Relaxed structures: Y2ScInN4

One point defect at a time was put into Y2ScInN4: In-on-Y antisite (site 1 of 2); Sc-on-Y antisite (site 2 of 2). The perfect cell has 32 atoms. Its lattice was held, and the atoms relaxed.

A neutral In-on-Y antisite (site 1 of 2) in Y2ScInN4 (R3m), 32-atom cell, relaxed in PBEsol (VASP):
{"group": "R3m", "cell": {"a": 6.704, "c": 32.233}, "sites": [["In", "3a", 0, 0, 0.2514], ["In", "3a", 0, 0, 0.7477], ["In", "9b", 0.0002, 0.5001, 0.7481], ["N", "3a", 0, 0, 0.1228], ["N", "3a", 0, 0, 0.3721], ["N", "3a", 0, 0, 0.6287], ["N", "3a", 0, 0, 0.8752], ["N", "9b", 0.0001, 0.5, 0.1223], ["N", "9b", 0.001, 0.5005, 0.6298], ["N", "9b", 0.1669, 0.3337, 0.7059], ["N", "9b", 0.1686, 0.3372, 0.2078], ["Sc", "3a", 0, 0, 0.0028], ["Sc", "9b", 0.0037, 0.5019, 0.0021], ["Y", "3a", 0, 0, 0.4982], ["Y", "9b", 0.0002, 0.5001, 0.2529], ["Y", "9b", 0.1669, 0.3338, 0.8315]]}

A neutral Sc-on-Y antisite (site 2 of 2) in Y2ScInN4 (R3m), 32-atom cell, relaxed in PBEsol (VASP):
{"group": "R3m", "cell": {"a": 6.704, "c": 32.233}, "sites": [["In", "3a", 0, 0, 0.2478], ["In", "9b", 0.1682, 0.3364, 0.5821], ["N", "3a", 0, 0, 0.1292], ["N", "3a", 0, 0, 0.3748], ["N", "3a", 0, 0, 0.6222], ["N", "3a", 0, 0, 0.8724], ["N", "9b", 0.0007, 0.5004, 0.8728], ["N", "9b", 0.0091, 0.5045, 0.6234], ["N", "9b", 0.1675, 0.3349, 0.4621], ["N", "9b", 0.1707, 0.3414, 0.707], ["Sc", "3a", 0, 0, 0.503], ["Sc", "3a", 0, 0, 0.9999], ["Sc", "9b", 0.0003, 0.5002, 0.5024], ["Y", "3a", 0, 0, 0.7523], ["Y", "9b", 0.0006, 0.5003, 0.9974], ["Y", "9b", 0.0007, 0.5003, 0.7522]]}
